Relaxed structures: HfZrTiTeS5

In HfZrTiTeS5, every S atom was replaced by O or Se. Each began in the structure of HfZrTiTeS5, and the atoms and the lattice relaxed within its symmetry.

HfZrTiTeS5 (P1), relaxed in BEEF-vdW (VASP):
9
Lattice="3.1963 1.8647 6.5272 -3.1254 1.8502 6.4914 0.0228 -3.6271 6.48" pbc="T T T"
Ti 0.015 -0.015 6.534
Hf -3.06 1.854 6.569
S -1.002 -1.791 7.943
S 2.027 0.095 7.952
S -0.961 1.768 7.955
Te 1.085 -1.816 11.153
S -2.085 0.102 11.625
S 1.181 1.9 11.651
Zr 0.049 0.105 13.104

HfZrTiTeS5 (P1), relaxed in LDA (SIESTA):
9
Lattice="3.0996 1.8124 5.9256 -3.0354 1.7998 5.8948 0.0212 -3.5172 5.8805" pbc="T T T"
Ti 0.006 -0.024 5.945
Hf -2.969 1.797 5.963
S -0.965 -1.726 7.353
S 1.964 0.095 7.364
S -0.938 1.719 7.37
Te 1.055 -1.752 9.986
S -2.029 0.109 10.402
S 1.143 1.854 10.425
Zr 0.039 0.107 11.89

HfZrTiTeO5 (P1), relaxed in rVV10 (our DFT code):
9
Lattice="3.6685 1.7627 6.2112 -1.9642 1.737 5.3273 0.8267 -3.2718 5.698" pbc="T T T"
Hf -1.849 1.736 5.377
Ti 0.759 -0.071 5.827
O -0.195 -1.685 6.588
O -0.089 1.613 6.557
O 2.404 0.311 6.922
Te 2.829 -1.491 9.667
O -0.056 0.226 10.485
O 2.788 1.749 10.959
Zr 1.569 0.26 11.89

HfZrTiTeO5 (P1), relaxed in BEEF-vdW (VASP):
9
Lattice="3.5949 1.7674 6.6118 -2.0173 1.729 5.7254 0.7543 -3.2287 6.0827" pbc="T T T"
O -0.917 0.039 5.135
Hf -1.927 1.734 5.835
Ti 0.716 -0.019 6.191
O -0.166 1.645 6.995
O 2.363 0.272 7.345
Te 2.715 -1.455 10.451
O -0.222 0.237 11.259
Zr 1.468 0.261 12.596
O 3.281 0.086 13.599

HfZrTiTeO5 (P1), relaxed in HSE06+D3(BJ) (our DFT code):
9
Lattice="3.6178 1.7214 6.0148 -1.9113 1.6952 5.1443 0.8257 -3.223 5.5199" pbc="T T T"
Hf -1.791 1.693 5.185
Ti 0.761 -0.086 5.636
O -0.076 1.565 6.35
O -0.16 -1.645 6.395
O 2.373 0.297 6.711
Te 2.786 -1.485 9.355
O -0.018 0.205 10.125
O 2.771 1.688 10.589
Zr 1.571 0.237 11.516

HfZrTiTeSe5 (P1), relaxed in rVV10 (our DFT code):
9
Lattice="3.2881 1.9046 6.3172 -3.2429 1.897 6.2948 0.0159 -3.761 6.2925" pbc="T T T"
Ti 0.008 -0.023 6.334
Hf -3.195 1.899 6.341
Se -1.045 -1.845 7.882
Se 2.104 0.06 7.893
Se -1.018 1.821 7.891
Te 1.103 -1.918 10.797
Se -2.179 0.075 11.051
Se 1.195 1.928 11.066
Zr 0.028 0.061 12.658

HfZrTiTeSe5 (P1), relaxed in BEEF-vdW (VASP):
9
Lattice="3.2804 1.9014 6.7326 -3.235 1.8938 6.7093 0.0161 -3.7505 6.7054" pbc="T T T"
Ti 0.012 -0.016 6.746
Hf -3.189 1.896 6.757
Se -1.038 -1.844 8.287
Se 2.098 0.06 8.295
Se -1.023 1.821 8.295
Te 1.101 -1.908 11.617
Se -2.174 0.076 11.897
Se 1.19 1.928 11.913
Zr 0.033 0.061 13.492

HfZrTiTeSe5 (P1), relaxed in HSE06+D3(BJ) (our DFT code):
9
Lattice="3.2038 1.8551 6.0487 -3.1571 1.8473 6.0261 0.0165 -3.6625 6.0243" pbc="T T T"
Ti 0.007 -0.022 6.055
Hf -3.115 1.85 6.073
Se -1.017 -1.783 7.592
Se 2.044 0.054 7.602
Se -0.981 1.767 7.6
Te 1.075 -1.872 10.3
Se -2.12 0.08 10.534
Se 1.175 1.878 10.551
Zr 0.029 0.056 12.115

HfZrTiTeSe5 (P1), relaxed in LDA (SIESTA):
9
Lattice="3.1845 1.8466 6.0766 -3.1465 1.8393 6.058 0.0126 -3.6449 6.0538" pbc="T T T"
Ti 0.006 -0.017 6.092
Hf -3.103 1.841 6.102
Se -1.01 -1.79 7.635
Se 2.043 0.06 7.647
Se -0.998 1.768 7.646
Te 1.069 -1.856 10.345
Se -2.118 0.066 10.578
Se 1.148 1.872 10.591
Zr 0.02 0.059 12.177

HfZrTiTeSe5 (P1), held on the lattice of HfZrTiTeS5, relaxed in r2SCAN+D3(BJ) (our DFT code):
9
Lattice="3.1763 1.8508 6.154 -3.1028 1.8376 6.1181 0.0252 -3.6036 6.1089" pbc="T T T"
Ti 0.021 -0.002 6.155
Hf -3.063 1.841 6.165
Se -0.994 -1.757 7.706
Se 2.037 0.07 7.726
Se -0.969 1.76 7.723
Te 1.092 -1.814 10.454
Se -2.068 0.102 10.692
Se 1.182 1.892 10.719
Zr 0.054 0.085 12.302

HfZrTiTeSe5 (P1), held on the lattice of HfZrTiTeS5, relaxed in rVV10 (our DFT code):
9
Lattice="3.2106 1.8697 6.1518 -3.1294 1.8563 6.1123 0.0289 -3.6386 6.1044" pbc="T T T"
Ti 0.025 -0.007 6.154
Hf -3.084 1.86 6.159
Se -1.005 -1.773 7.731
Se -0.972 1.78 7.748
Se 2.061 0.072 7.753
Te 1.108 -1.83 10.425
Se -2.08 0.104 10.647
Se 1.199 1.91 10.677
Zr 0.06 0.089 12.292

HfZrTiTeSe5 (P1), held on the lattice of HfZrTiTeS5, relaxed in BEEF-vdW (VASP):
9
Lattice="3.189 1.8613 6.5225 -3.1331 1.8468 6.494 0.0154 -3.6304 6.4817" pbc="T T T"
Ti 0.015 -0.002 6.531
Hf -3.094 1.849 6.544
Se -1.007 -1.774 8.11
Se 2.044 0.064 8.126
Se -0.989 1.775 8.126
Te 1.079 -1.827 11.149
Se -2.101 0.096 11.415
Se 1.167 1.9 11.436
Zr 0.038 0.077 13.05

HfZrTiTeSe5 (P1), held on the lattice of HfZrTiTeS5, relaxed in HSE06+D3(BJ) (our DFT code):
9
Lattice="3.1378 1.8248 5.9071 -3.0559 1.8118 5.8678 0.0296 -3.5565 5.8624" pbc="T T T"
Ti 0.025 -0.008 5.904
Hf -3.015 1.815 5.913
Se -0.981 -1.723 7.459
Se 2.008 0.064 7.48
Se -0.94 1.733 7.474
Te 1.082 -1.796 9.981
Se -2.031 0.104 10.188
Se 1.181 1.861 10.219
Zr 0.061 0.08 11.799
